Relaxed structures: In4AlAs5

In In4AlAs5, every As atom was replaced by N, P or Sb. Each began in the structure of In4AlAs5, and the atoms and the lattice relaxed within its symmetry.

In4AlAs5 (R3m), relaxed in r2SCAN (our DFT code):
{"group": "R3m", "cell": {"a": 4.258, "c": 52.177}, "sites": [["Al", "3a", 0, 0, 0.95], ["As", "3a", 0, 0, 0.2013], ["As", "3a", 0, 0, 0.3984], ["As", "3a", 0, 0, 0.6032], ["As", "3a", 0, 0, 0.7999], ["As", "3a", 0, 0, 0.997], ["In", "3a", 0, 0, 0.1507], ["In", "3a", 0, 0, 0.3479], ["In", "3a", 0, 0, 0.5523], ["In", "3a", 0, 0, 0.7493]]}

In4AlAs5 (R3m), relaxed in BEEF-vdW (VASP):
{"group": "R3m", "cell": {"a": 4.336, "c": 53.135}, "sites": [["Al", "3a", 0, 0, 0.9501], ["As", "3a", 0, 0, 0.2014], ["As", "3a", 0, 0, 0.3983], ["As", "3a", 0, 0, 0.6034], ["As", "3a", 0, 0, 0.7998], ["As", "3a", 0, 0, 0.9968], ["In", "3a", 0, 0, 0.1508], ["In", "3a", 0, 0, 0.3477], ["In", "3a", 0, 0, 0.5524], ["In", "3a", 0, 0, 0.7492]]}

In4AlN5 (R3m), relaxed in r2SCAN (our DFT code):
{"group": "R3m", "cell": {"a": 3.442, "c": 42.515}, "sites": [["Al", "3a", 0, 0, 0.049], ["In", "3a", 0, 0, 0.2511], ["In", "3a", 0, 0, 0.4462], ["In", "3a", 0, 0, 0.6535], ["In", "3a", 0, 0, 0.8487], ["N", "3a", 0, 0, 0.0052], ["N", "3a", 0, 0, 0.2005], ["N", "3a", 0, 0, 0.3947], ["N", "3a", 0, 0, 0.6029], ["N", "3a", 0, 0, 0.7981]]}

In4AlN5 (R3m), relaxed in BEEF-vdW (VASP):
{"group": "R3m", "cell": {"a": 3.489, "c": 43.083}, "sites": [["Al", "3a", 0, 0, 0.951], ["In", "3a", 0, 0, 0.1513], ["In", "3a", 0, 0, 0.3464], ["In", "3a", 0, 0, 0.5539], ["In", "3a", 0, 0, 0.7488], ["N", "3a", 0, 0, 0.2019], ["N", "3a", 0, 0, 0.397], ["N", "3a", 0, 0, 0.6055], ["N", "3a", 0, 0, 0.7995], ["N", "3a", 0, 0, 0.9946]]}

In4AlP5 (R3m), relaxed in r2SCAN (our DFT code):
{"group": "R3m", "cell": {"a": 4.115, "c": 50.451}, "sites": [["Al", "3a", 0, 0, 0.9501], ["In", "3a", 0, 0, 0.1508], ["In", "3a", 0, 0, 0.3478], ["In", "3a", 0, 0, 0.5524], ["In", "3a", 0, 0, 0.7493], ["P", "3a", 0, 0, 0.2013], ["P", "3a", 0, 0, 0.3983], ["P", "3a", 0, 0, 0.6033], ["P", "3a", 0, 0, 0.7998], ["P", "3a", 0, 0, 0.9969]]}

In4AlP5 (R3m), relaxed in BEEF-vdW (VASP):
{"group": "R3m", "cell": {"a": 4.158, "c": 51.006}, "sites": [["Al", "3a", 0, 0, 0.9501], ["In", "3a", 0, 0, 0.1508], ["In", "3a", 0, 0, 0.3477], ["In", "3a", 0, 0, 0.5525], ["In", "3a", 0, 0, 0.7492], ["P", "3a", 0, 0, 0.2014], ["P", "3a", 0, 0, 0.3982], ["P", "3a", 0, 0, 0.6035], ["P", "3a", 0, 0, 0.7998], ["P", "3a", 0, 0, 0.9966]]}

In4AlSb5 (R3m), relaxed in r2SCAN (our DFT code):
{"group": "R3m", "cell": {"a": 4.583, "c": 56.094}, "sites": [["Al", "3a", 0, 0, 0.0501], ["In", "3a", 0, 0, 0.2506], ["In", "3a", 0, 0, 0.4482], ["In", "3a", 0, 0, 0.6517], ["In", "3a", 0, 0, 0.8494], ["Sb", "3a", 0, 0, 0.0024], ["Sb", "3a", 0, 0, 0.2001], ["Sb", "3a", 0, 0, 0.3974], ["Sb", "3a", 0, 0, 0.6013], ["Sb", "3a", 0, 0, 0.7989]]}

In4AlSb5 (R3m), relaxed in BEEF-vdW (VASP):
{"group": "R3m", "cell": {"a": 4.668, "c": 57.132}, "sites": [["Al", "3a", 0, 0, 0.95], ["In", "3a", 0, 0, 0.1507], ["In", "3a", 0, 0, 0.3481], ["In", "3a", 0, 0, 0.552], ["In", "3a", 0, 0, 0.7493], ["Sb", "3a", 0, 0, 0.2012], ["Sb", "3a", 0, 0, 0.3986], ["Sb", "3a", 0, 0, 0.6028], ["Sb", "3a", 0, 0, 0.7999], ["Sb", "3a", 0, 0, 0.9974]]}

In4AlP5 (R3m), held on the lattice of In4AlAs5, relaxed in r2SCAN (our DFT code):
{"group": "R3m", "cell": {"a": 4.258, "c": 52.178}, "sites": [["Al", "3a", 0, 0, 0.0495], ["In", "3a", 0, 0, 0.2508], ["In", "3a", 0, 0, 0.4479], ["In", "3a", 0, 0, 0.6522], ["In", "3a", 0, 0, 0.8493], ["P", "3a", 0, 0, 0.003], ["P", "3a", 0, 0, 0.2001], ["P", "3a", 0, 0, 0.3969], ["P", "3a", 0, 0, 0.6016], ["P", "3a", 0, 0, 0.7987]]}

In4AlP5 (R3m), held on the lattice of In4AlAs5, relaxed in BEEF-vdW (VASP):
{"group": "R3m", "cell": {"a": 4.336, "c": 53.136}, "sites": [["Al", "3a", 0, 0, 0.9506], ["In", "3a", 0, 0, 0.1507], ["In", "3a", 0, 0, 0.3476], ["In", "3a", 0, 0, 0.5523], ["In", "3a", 0, 0, 0.7491], ["P", "3a", 0, 0, 0.2015], ["P", "3a", 0, 0, 0.3983], ["P", "3a", 0, 0, 0.6034], ["P", "3a", 0, 0, 0.7999], ["P", "3a", 0, 0, 0.9967]]}
